NiCoAl (F-43m)

This crystal was modelled from NiCuAl (I-4m2; itself made from Al2Cu by substitution) by replacing Cu by Co.

How was it computed?
PBE: plane-wave DFT (VASP), gave the structure
MACE-MPA-0: machine-learned potential, relaxed for itself

Computing times, on virtual CPUs of a shared server
Method | k-points | One run
PBE (VASP) | 14×14×14 | 94 s on 1 CPU
MACE-MPA-0 | n/a | under 1 s on 1 CPU
One run is the wall time to compute the 3-atom cell from scratch, at fixed geometry with those k-points, plus any analysis of its bands, orbitals and charges, which differs between methods.

The density of states is a broadened average over interpolated bands, and can be 20% or more from the value at the Fermi level itself. The Fermi velocity is from interpolated bands, which at times puts it 10 to 20% too low. Bulk NiCoAl was computed with parallel spins. At its relaxed geometry under PBE, one antiparallel start ends about 20 meV per magnetic atom higher, and no other order was tried.

Where are the atoms?
The crystal is cubic (F-43m). Its primitive cell in POSCAR format:
NiCoAl
1.0
-1.9406 1.9406 2.7445
1.9406 -1.9406 2.7445
1.9406 1.9406 -2.7445
Al Ni Co
1 1 1
Direct
0.75 0.25 0.5
0.25 0.75 0.5
0.5 0.5 0

What does the calculation predict?
Formation energy (eV/atom): PBE gives 0.065, MACE-MPA-0 gives 0.046
Spin moment per atom (μB): PBE gives 0.37
Volume per atom (Å³): PBE gives 13.78, MACE-MPA-0 gives 13.88
Bulk modulus (GPa): MACE-MPA-0 gives 128
Density of states at E_F (states/eV per atom): PBE gives 1.56
Mean Fermi velocity (10⁵ m/s): PBE gives 1.7

It has no band gap in PBE, and the states at the Fermi level are mainly Co d and Ni d. In Quantum ESPRESSO, PBE gives a spin moment per atom of 0.44 μB. The force field EAM disagrees on the volume per atom, giving 15.26 Å³.

What is known of its stability?
At 0 K, MACE-MPA-0 finds no imaginary vibration in a supercell of 24 atoms. In PBE it is unstable against its elements.